Relaxed structures: Ge2Bi2STe4

In Ge2Bi2STe4, every Ge atom was replaced by Sn or Pb. Each began in the structure of Ge2Bi2STe4, and the atoms and the lattice relaxed within its symmetry.

Ge2Bi2STe4 (R3m), relaxed in LDA (CP2K):
{"group": "R3m", "cell": {"a": 4.144, "c": 51.74}, "sites": [["Bi", "3a", 0, 0, 0.1017], ["Bi", "3a", 0, 0, 0.6864], ["Ge", "3a", 0, 0, 0.5105], ["Ge", "3a", 0, 0, 0.9128], ["S", "3a", 0, 0, 0.5981], ["Te", "3a", 0, 0, 0.2051], ["Te", "3a", 0, 0, 0.3956], ["Te", "3a", 0, 0, 0.8048], ["Te", "3a", 0, 0, 0.985]]}

Sn2Bi2STe4 (R3m), relaxed in rVV10 (our DFT code):
{"group": "R3m", "cell": {"a": 4.402, "c": 54.785}, "sites": [["Bi", "3a", 0, 0, 0.3127], ["Bi", "3a", 0, 0, 0.9023], ["S", "3a", 0, 0, 0.3961], ["Sn", "3a", 0, 0, 0.0832], ["Sn", "3a", 0, 0, 0.4917], ["Te", "3a", 0, 0, 0.0112], ["Te", "3a", 0, 0, 0.2021], ["Te", "3a", 0, 0, 0.6058], ["Te", "3a", 0, 0, 0.795]]}

Sn2Bi2STe4 (R3m), relaxed in LDA (CP2K):
{"group": "R3m", "cell": {"a": 4.273, "c": 52.793}, "sites": [["Bi", "3a", 0, 0, 0.3126], ["Bi", "3a", 0, 0, 0.9014], ["S", "3a", 0, 0, 0.3971], ["Sn", "3a", 0, 0, 0.0848], ["Sn", "3a", 0, 0, 0.4919], ["Te", "3a", 0, 0, 0.012], ["Te", "3a", 0, 0, 0.2002], ["Te", "3a", 0, 0, 0.6054], ["Te", "3a", 0, 0, 0.7946]]}

Pb2Bi2STe4 (R3m), relaxed in rVV10 (our DFT code):
{"group": "R3m", "cell": {"a": 4.452, "c": 55.046}, "sites": [["Bi", "3a", 0, 0, 0.313], ["Bi", "3a", 0, 0, 0.9038], ["Pb", "3a", 0, 0, 0.082], ["Pb", "3a", 0, 0, 0.4923], ["S", "3a", 0, 0, 0.3932], ["Te", "3a", 0, 0, 0.0108], ["Te", "3a", 0, 0, 0.2041], ["Te", "3a", 0, 0, 0.6062], ["Te", "3a", 0, 0, 0.7945]]}

Pb2Bi2STe4 (R3m), relaxed in LDA (CP2K):
{"group": "R3m", "cell": {"a": 4.309, "c": 53.268}, "sites": [["Bi", "3a", 0, 0, 0.3127], ["Bi", "3a", 0, 0, 0.903], ["Pb", "3a", 0, 0, 0.0833], ["Pb", "3a", 0, 0, 0.4922], ["S", "3a", 0, 0, 0.3943], ["Te", "3a", 0, 0, 0.0115], ["Te", "3a", 0, 0, 0.2026], ["Te", "3a", 0, 0, 0.606], ["Te", "3a", 0, 0, 0.7945]]}

Sn2Bi2STe4 (R3m), held on the lattice of Ge2Bi2STe4, relaxed in r2SCAN+rVV10 (our DFT code):
{"group": "R3m", "cell": {"a": 4.185, "c": 53.158}, "sites": [["Bi", "3a", 0, 0, 0.0986], ["Bi", "3a", 0, 0, 0.6868], ["S", "3a", 0, 0, 0.6033], ["Sn", "3a", 0, 0, 0.5084], ["Sn", "3a", 0, 0, 0.915], ["Te", "3a", 0, 0, 0.2063], ["Te", "3a", 0, 0, 0.3942], ["Te", "3a", 0, 0, 0.8004], ["Te", "3a", 0, 0, 0.987]]}

Sn2Bi2STe4 (R3m), held on the lattice of Ge2Bi2STe4, relaxed in rVV10 (our DFT code):
{"group": "R3m", "cell": {"a": 4.279, "c": 53.846}, "sites": [["Bi", "3a", 0, 0, 0.3137], ["Bi", "3a", 0, 0, 0.902], ["S", "3a", 0, 0, 0.3954], ["Sn", "3a", 0, 0, 0.0839], ["Sn", "3a", 0, 0, 0.4916], ["Te", "3a", 0, 0, 0.0133], ["Te", "3a", 0, 0, 0.2004], ["Te", "3a", 0, 0, 0.6061], ["Te", "3a", 0, 0, 0.7937]]}

Sn2Bi2STe4 (R3m), held on the lattice of Ge2Bi2STe4, relaxed in LDA (CP2K):
{"group": "R3m", "cell": {"a": 4.144, "c": 51.737}, "sites": [["Bi", "3a", 0, 0, 0.314], ["Bi", "3a", 0, 0, 0.9013], ["S", "3a", 0, 0, 0.396], ["Sn", "3a", 0, 0, 0.0851], ["Sn", "3a", 0, 0, 0.4916], ["Te", "3a", 0, 0, 0.0147], ["Te", "3a", 0, 0, 0.1984], ["Te", "3a", 0, 0, 0.6061], ["Te", "3a", 0, 0, 0.7929]]}
